KNaCd2BiAs (Imm2)

This crystal was built from KNaMg2Bi2 (P4mm) by replacing Mg by Cd, then replacing 50% of the Bi by As in an ordered pattern.

Structure relaxed by r2SCAN in our DFT code. Relaxed separately: PBEsol (our DFT code), the hybrid HISS+SOC (our DFT code) and the machine-learned potential PET-OMat-S.

Computing times, on virtual CPUs of a shared AMD EPYC server
Method | k-points | One run
r2SCAN (our DFT code) | 4×4×4 | 1.9 min on 1 CPU
PBEsol (our DFT code) | 4×4×4 | 56 s on 1 CPU
LAK (VASP) | 4×4×4 | not given
HSE06 (VASP) | 3×3×3 | not given
HISS+SOC (our DFT code) | 3×3×3 | 3.7 min on 12 CPUs
PET-OMat-S | n/a | under 1 s on 1 CPU
One run is the wall time to compute the 12-atom cell from scratch, at fixed geometry with those k-points, plus any analysis of its bands, orbitals and charges, which differs between methods. Semilocal runs correct the energies, forces and stresses of HISS+SOC (our DFT code) for a coarse k-mesh, and a single run's time leaves them out.

HISS is a doubly range-separated hybrid on PBE, with exact exchange only at middle range.

Orthorhombic, Imm2 (No. 44), with a = 6.524 Å, b = 6.617 Å, c = 16.187 Å
Na 2b (0, 1/2, 0.1644), 2b (1/2, 0, 0.1579)
Cd 8e (0.252, 0.238, 0.3204)
K 2a (0, 0, 0.0052), 2a (0, 0, 0.4912)
As 2a (0, 0, 0.2176), 2b (1/2, 0, 0.4218)
Bi 2a (0, 0, 0.7017), 2b (0, 1/2, 0.4339)

Property | r2SCAN | PBEsol | HISS+SOC | PET-OMat-S
Band gap (eV) | 0.13 | 0.00 | 0.03 | n/a
Formation energy (eV/atom) | −0.425 | −0.306 | n/a | −0.299
Volume per atom (Å³) | 29.12 | 28.33 | 29.32 | 30.60
Bulk modulus (GPa) | n/a | 23 | n/a | 17
Shear modulus (GPa) | n/a | 11 | n/a | 8
Debye temperature from elasticity (K) | n/a | 154 | n/a | 131

The r2SCAN gap is so narrow that the bands may be crossed or inverted. rMS-RPBEl in the program VASP has no result, as its relaxation didn't settle in 14 steps.

At 0 K, r2SCAN finds no imaginary vibration at the zone centre. Its r2SCAN energy of mixing from KNaCd2Bi2 and KNaCd2As2 in the P4mm structure is +15 meV/atom.